Relaxed structures: ZrPt4S7Se3

Biaxial strain was applied to ZrPt4S7Se3 in the (0001) plane. Positive strain is tensile. The atoms and the rest of the lattice relaxed, so that the only stress is the imposed one.

ZrPt4S7Se3 (P3m1), -0.8% biaxial strain in the (0001) plane, relaxed in r2SCAN+rVV10 (VASP):
{"group": "P3m1", "cell": {"a": 3.591, "c": 26.922}, "sites": [["Pt", "1a", 0, 0, 0.0131], ["Pt", "1a", 0, 0, 0.2131], ["Pt", "1a", 0, 0, 0.3979], ["Pt", "1a", 0, 0, 0.5838], ["S", "1b", "1/3", "2/3", 0.0586], ["S", "1b", "1/3", "2/3", 0.2585], ["S", "1b", "1/3", "2/3", 0.4427], ["S", "1b", "1/3", "2/3", 0.6288], ["S", "1b", "1/3", "2/3", 0.8526], ["S", "1c", "2/3", "1/3", 0.3531], ["S", "1c", "2/3", "1/3", 0.5392], ["Se", "1c", "2/3", "1/3", 0.1625], ["Se", "1c", "2/3", "1/3", 0.7358], ["Se", "1c", "2/3", "1/3", 0.9624], ["Zr", "1a", 0, 0, 0.798]]}

ZrPt4S7Se3 (P3m1), -0.8% biaxial strain in the (0001) plane, relaxed in rev-vdW-DF2 (VASP):
{"group": "P3m1", "cell": {"a": 3.611, "c": 25.953}, "sites": [["Pt", "1a", 0, 0, 0.0163], ["Pt", "1a", 0, 0, 0.2132], ["Pt", "1a", 0, 0, 0.3968], ["Pt", "1a", 0, 0, 0.5815], ["S", "1b", "1/3", "2/3", 0.0634], ["S", "1b", "1/3", "2/3", 0.2604], ["S", "1b", "1/3", "2/3", 0.4433], ["S", "1b", "1/3", "2/3", 0.6283], ["S", "1b", "1/3", "2/3", 0.8554], ["S", "1c", "2/3", "1/3", 0.3502], ["S", "1c", "2/3", "1/3", 0.5352], ["Se", "1c", "2/3", "1/3", 0.1605], ["Se", "1c", "2/3", "1/3", 0.7336], ["Se", "1c", "2/3", "1/3", 0.9633], ["Zr", "1a", 0, 0, 0.7985]]}

ZrPt4S7Se3 (P3m1), +0.8% biaxial strain in the (0001) plane, relaxed in r2SCAN+rVV10 (VASP):
{"group": "P3m1", "cell": {"a": 3.649, "c": 26.223}, "sites": [["Pt", "1a", 0, 0, 0.016], ["Pt", "1a", 0, 0, 0.2131], ["Pt", "1a", 0, 0, 0.397], ["Pt", "1a", 0, 0, 0.5814], ["S", "1b", "1/3", "2/3", 0.0615], ["S", "1b", "1/3", "2/3", 0.2587], ["S", "1b", "1/3", "2/3", 0.4418], ["S", "1b", "1/3", "2/3", 0.6265], ["S", "1b", "1/3", "2/3", 0.8534], ["S", "1c", "2/3", "1/3", 0.3522], ["S", "1c", "2/3", "1/3", 0.5368], ["Se", "1c", "2/3", "1/3", 0.1626], ["Se", "1c", "2/3", "1/3", 0.7354], ["Se", "1c", "2/3", "1/3", 0.9652], ["Zr", "1a", 0, 0, 0.7983]]}

ZrPt4S7Se3 (P3m1), +0.8% biaxial strain in the (0001) plane, relaxed in rev-vdW-DF2 (VASP):
{"group": "P3m1", "cell": {"a": 3.669, "c": 25.383}, "sites": [["Pt", "1a", 0, 0, 0.0182], ["Pt", "1a", 0, 0, 0.213], ["Pt", "1a", 0, 0, 0.3963], ["Pt", "1a", 0, 0, 0.58], ["S", "1b", "1/3", "2/3", 0.0652], ["S", "1b", "1/3", "2/3", 0.2602], ["S", "1b", "1/3", "2/3", 0.4427], ["S", "1b", "1/3", "2/3", 0.6266], ["S", "1b", "1/3", "2/3", 0.8559], ["S", "1c", "2/3", "1/3", 0.3499], ["S", "1c", "2/3", "1/3", 0.5338], ["Se", "1c", "2/3", "1/3", 0.1606], ["Se", "1c", "2/3", "1/3", 0.7334], ["Se", "1c", "2/3", "1/3", 0.9653], ["Zr", "1a", 0, 0, 0.7988]]}

ZrPt4S7Se3 (P3m1), +1.6% biaxial strain in the (0001) plane, relaxed in r2SCAN+rVV10 (VASP):
{"group": "P3m1", "cell": {"a": 3.678, "c": 25.915}, "sites": [["Pt", "1a", 0, 0, 0.0171], ["Pt", "1a", 0, 0, 0.2131], ["Pt", "1a", 0, 0, 0.3967], ["Pt", "1a", 0, 0, 0.5806], ["S", "1b", "1/3", "2/3", 0.0626], ["S", "1b", "1/3", "2/3", 0.2587], ["S", "1b", "1/3", "2/3", 0.4414], ["S", "1b", "1/3", "2/3", 0.6255], ["S", "1b", "1/3", "2/3", 0.8537], ["S", "1c", "2/3", "1/3", 0.3519], ["S", "1c", "2/3", "1/3", 0.5359], ["Se", "1c", "2/3", "1/3", 0.1627], ["Se", "1c", "2/3", "1/3", 0.7352], ["Se", "1c", "2/3", "1/3", 0.9664], ["Zr", "1a", 0, 0, 0.7985]]}

ZrPt4S7Se3 (P3m1), +1.6% biaxial strain in the (0001) plane, relaxed in rev-vdW-DF2 (VASP):
{"group": "P3m1", "cell": {"a": 3.698, "c": 25.13}, "sites": [["Pt", "1a", 0, 0, 0.019], ["Pt", "1a", 0, 0, 0.2129], ["Pt", "1a", 0, 0, 0.3961], ["Pt", "1a", 0, 0, 0.5794], ["S", "1b", "1/3", "2/3", 0.0659], ["S", "1b", "1/3", "2/3", 0.26], ["S", "1b", "1/3", "2/3", 0.4423], ["S", "1b", "1/3", "2/3", 0.6259], ["S", "1b", "1/3", "2/3", 0.856], ["S", "1c", "2/3", "1/3", 0.3498], ["S", "1c", "2/3", "1/3", 0.5334], ["Se", "1c", "2/3", "1/3", 0.1607], ["Se", "1c", "2/3", "1/3", 0.7333], ["Se", "1c", "2/3", "1/3", 0.9663], ["Zr", "1a", 0, 0, 0.7989]]}

ZrPt4S7Se3 (P3m1), +1.6% biaxial strain in the (0001) plane, other dimensions held, relaxed in r2SCAN+rVV10 (VASP):
{"group": "P3m1", "cell": {"a": 3.678, "c": 26.557}, "sites": [["Pt", "1a", 0, 0, 0.0165], ["Pt", "1a", 0, 0, 0.2134], ["Pt", "1a", 0, 0, 0.3969], ["Pt", "1a", 0, 0, 0.5808], ["S", "1b", "1/3", "2/3", 0.0611], ["S", "1b", "1/3", "2/3", 0.258], ["S", "1b", "1/3", "2/3", 0.4407], ["S", "1b", "1/3", "2/3", 0.6249], ["S", "1b", "1/3", "2/3", 0.852], ["S", "1c", "2/3", "1/3", 0.3531], ["S", "1c", "2/3", "1/3", 0.5372], ["Se", "1c", "2/3", "1/3", 0.164], ["Se", "1c", "2/3", "1/3", 0.7363], ["Se", "1c", "2/3", "1/3", 0.9669], ["Zr", "1a", 0, 0, 0.7982]]}

ZrPt4S7Se3 (P3m1), +1.6% biaxial strain in the (0001) plane, other dimensions held, relaxed in rev-vdW-DF2 (VASP):
{"group": "P3m1", "cell": {"a": 3.698, "c": 25.661}, "sites": [["Pt", "1a", 0, 0, 0.019], ["Pt", "1a", 0, 0, 0.2132], ["Pt", "1a", 0, 0, 0.396], ["Pt", "1a", 0, 0, 0.5793], ["S", "1b", "1/3", "2/3", 0.0651], ["S", "1b", "1/3", "2/3", 0.2595], ["S", "1b", "1/3", "2/3", 0.4415], ["S", "1b", "1/3", "2/3", 0.6249], ["S", "1b", "1/3", "2/3", 0.8546], ["S", "1c", "2/3", "1/3", 0.3506], ["S", "1c", "2/3", "1/3", 0.5341], ["Se", "1c", "2/3", "1/3", 0.1619], ["Se", "1c", "2/3", "1/3", 0.7344], ["Se", "1c", "2/3", "1/3", 0.9672], ["Zr", "1a", 0, 0, 0.7988]]}
